Relaxed structures: MgSiO3

Films of MgSiO3 were cut with (0001) or (10-11) faces. Each has the bulk's composition, and bare surfaces. Indices refer to the conventional cell of the ordered crystal (R-3). The in-plane lattice was held at the bulk's, and all atoms relaxed.

The (0001) surface of MgSiO3 (R-3), 9.2 Å film, relaxed in PBE (Quantum ESPRESSO):
20
Lattice="4.7841 0 0 -2.392 4.1431 0 0 0 21.4075" pbc="T T F"
Mg 2.392 1.381 6.978
O -0.542 1.395 7.384
O 1.455 2.976 7.384
O -0.913 3.915 7.384
Si 0 0 8.308
Si 0 2.762 8.432
O 0.624 1.343 9.401
O -1.541 2.932 9.401
O 0.917 4.012 9.401
Mg 2.392 1.381 10.368
Mg 0 0 11.04
O 1.768 0.038 12.007
O 3.867 1.512 12.007
O 1.541 2.593 12.007
Si 0 2.762 12.976
Si 2.392 1.381 13.1
O 0.913 1.609 14.024
O -1.455 2.548 14.024
O 0.542 4.129 14.024
Mg 0 0 14.429

The (10-11) surface of MgSiO3 (R-3), 8.0 Å film, relaxed in PBE (Quantum ESPRESSO):
20
Lattice="4.7841 0 0 -2.392 4.7805 0 0 0 20.4582" pbc="T T F"
O 2.828 2.232 6.486
Mg -0.252 1.295 6.86
O -1.114 4.452 7.493
Si 2.418 3.207 7.731
O 0.77 2.527 8.039
O 1.434 4.718 8.273
Si -0.078 3.972 8.824
O 3.288 2.761 9.145
Mg 0.018 1.254 9.595
O 1.771 0.378 10.013
O 0.621 3.228 10.445
Mg 2.374 2.352 10.863
O 3.888 0.845 11.313
Si 0.078 4.415 11.635
O -1.435 3.669 12.185
O 1.622 1.079 12.419
Si -0.026 0.399 12.727
O 1.114 3.935 12.965
Mg 2.645 2.311 13.598
O -0.436 1.374 13.972
